Relaxed structures: Hf3Nb3C5

Biaxial strain was applied to Hf3Nb3C5 in the (100) plane. Positive strain is tensile. Indices refer to the conventional cell of the ordered crystal (Cm). The atoms and the rest of the lattice relaxed, so that the only stress is the imposed one.

Hf3Nb3C5 (Cm), -1% biaxial strain in the (100) plane, relaxed in PBE (VASP):
{"group": "Cm", "cell": {"a": 5.627, "b": 9.553, "c": 5.537, "beta": 109.27}, "sites": [["C", "2a", 0.0027, 0.5, 0.5073], ["C", "4b", 0.0023, 0.1678, 0.5069], ["C", "4b", 0.4982, 0.1671, 0.9935], ["Hf", "2a", 0.2431, 0.5, 0.265], ["Hf", "4b", 0.2568, 0.1723, 0.2494], ["Nb", "2a", 0.2694, 0, 0.7362], ["Nb", "4b", 0.2351, 0.3215, 0.7459]]}

Hf3Nb3C5 (Cm), -2% biaxial strain in the (100) plane, relaxed in PBE (VASP):
{"group": "Cm", "cell": {"a": 5.653, "b": 9.456, "c": 5.481, "beta": 108.96}, "sites": [["C", "2a", 0.0027, 0.5, 0.507], ["C", "4b", 0.0024, 0.1677, 0.507], ["C", "4b", 0.4981, 0.1675, 0.9936], ["Hf", "2a", 0.2434, 0.5, 0.2639], ["Hf", "4b", 0.257, 0.1718, 0.2494], ["Nb", "2a", 0.2683, 0, 0.7368], ["Nb", "4b", 0.2352, 0.3223, 0.7462]]}

Hf3Nb3C5 (Cm), -3% biaxial strain in the (100) plane, relaxed in PBE (VASP):
{"group": "Cm", "cell": {"a": 5.68, "b": 9.36, "c": 5.425, "beta": 108.64}, "sites": [["C", "2a", 0.0028, 0.5, 0.5068], ["C", "4b", 0.0024, 0.1675, 0.5071], ["C", "4b", 0.4981, 0.1679, 0.9936], ["Hf", "2a", 0.2437, 0.5, 0.2628], ["Hf", "4b", 0.2573, 0.1713, 0.2493], ["Nb", "2a", 0.2674, 0, 0.7375], ["Nb", "4b", 0.2352, 0.3231, 0.7465]]}

Hf3Nb3C5 (Cm), -3% biaxial strain in the (100) plane, other dimensions held, relaxed in PBE (VASP):
{"group": "Cm", "cell": {"a": 5.583, "b": 9.36, "c": 5.425, "beta": 109.05}, "sites": [["C", "2a", 0.0028, 0.5, 0.5069], ["C", "4b", 0.0023, 0.1681, 0.5069], ["C", "4b", 0.4981, 0.1673, 0.9936], ["Hf", "2a", 0.2443, 0.5, 0.262], ["Hf", "4b", 0.2554, 0.1709, 0.2488], ["Nb", "2a", 0.266, 0, 0.7381], ["Nb", "4b", 0.2376, 0.3238, 0.7471]]}
